Relaxed structures: LuAu2In

In LuAu2In, every Au atom was replaced by Cu or Ag. Each began in the structure of LuAu2In, and the atoms and the lattice relaxed within its symmetry.

LuAg2In (Fm-3m), relaxed in PBEsol (VASP):
{"group": "Fm-3m", "cell": {"a": 6.791}, "sites": [["Ag", "8c", 0.25, 0.25, 0.25], ["In", "4a", 0, 0, 0], ["Lu", "4b", 0, 0, 0.5]]}

LuCu2In (Fm-3m), held on the lattice of LuAu2In, relaxed in PBEsol (VASP):
{"group": "Fm-3m", "cell": {"a": 6.798}, "sites": [["Cu", "8c", 0.25, 0.25, 0.25], ["In", "4a", 0, 0, 0], ["Lu", "4b", 0, 0, 0.5]]}
